Na3CrF7 (Cm)

The starting structure is that of Na3HfF7 (Cm), with Hf replaced by Cr.

Method
VASP relaxed the atoms and the lattice in PBE+U, with PBE PAW potentials (F, Na_pv, Cr_pv), a 520 eV cutoff, Gaussian smearing of 0.05 eV, U = 3.7 eV on Cr d and 5×5×5 k-points along the computed cell's own vectors. r2SCAN was run once at that geometry, with no U, from the same starting spins. Its potential for Cr has the 3p shell in the core. The spins are collinear and spin–orbit coupling is left out, so no moment has an orbital part. An atom's moment is the part within a sphere round it, so the atoms' moments needn't add up to the cell's. In a test, such moments on V to Ni lay typically 0.2 to 0.4 μB from measured ordered moments. In a test, a search of spin orders like the one below ended with antiparallel spins for three in four known antiferromagnets, and with parallel ones for seven in eight ferromagnets.

Computing times, on virtual CPUs of a shared Intel Xeon server
Method | k-points | Work | Runs | Total CPU time
PBE+U (VASP) | 5×5×5 | 1 cell of 11 atoms, relaxed | 8 | 2.2 h
r2SCAN (VASP) | 5×5×5 | 1 cell of 11 atoms, fixed geometry | 1 | 30 min
A total includes any relaxation, mostly from another method's geometry, and further runs for band edges, spin states, other properties or references, whose cells and meshes can differ.

The PBE+U formation energy is against the pure elements, each relaxed by the same method but with no U on Cr. It includes the fitted corrections of Wang et al. (2021) that the Materials Project uses: −0.462 eV for each F and −1.999 eV for each Cr. In a test on known compounds, such values lay typically 0.05 eV per atom from measured enthalpies, and over 0.18 in one case of ten. It doesn't show whether the crystal is stable against other compounds.

Structure
The crystal is monoclinic (Cm). Its 11-atom cell in fractional coordinates:
a, b, c = 5.402, 5.402, 6 Å; α, β, γ = 112.85°, 112.85°, 91.91°
F 0.8673 0.8673 0.1658
F 0.344 0.8995 0.2119
F 0.0069 0.6883 0.7532
F 0.8995 0.344 0.2119
F 0.3608 0.3608 0.2936
F 0.6883 0.0069 0.7532
F 0.158 0.158 0.802
Na 0.2237 0.7644 0.4913
Na 0.5189 0.5189 0.0512
Na 0.7644 0.2237 0.4913
Cr 0.0434 0.0434 0.0247

Spin moments in μB, in the same order of atoms:
PBE+U: 0.00 −0.02 −0.02 −0.02 −0.04 −0.02 0.00 0.00 0.00 0.00 2.11
r2SCAN: 0.01 −0.02 −0.02 −0.02 −0.04 −0.02 0.01 0.00 0.00 0.00 2.05

Results
Net spin moment of the 11-atom cell: PBE+U gives 2.00 μB, r2SCAN gives 2.00 μB
Formation energy: PBE+U gives −2.862 eV/atom
Volume: PBE+U gives 13.20 Å³ per atom

In PBE+U the state given has parallel spins, and a gap at the computed k-points. Its spins started with sizes of 4 μB on Cr. The crystal was first relaxed from a start with parallel spins, and two other patterns of signs were then tried at that geometry. The first state is the one given. The nearest other had antiparallel spins that cancel, and lay within 1 meV per atom of Cr of it, above or below. So small a difference leaves the true order open. The relaxation kept the symmetry of the atoms and their starting spins. Any distortions of under 0.02 Å were then averaged out.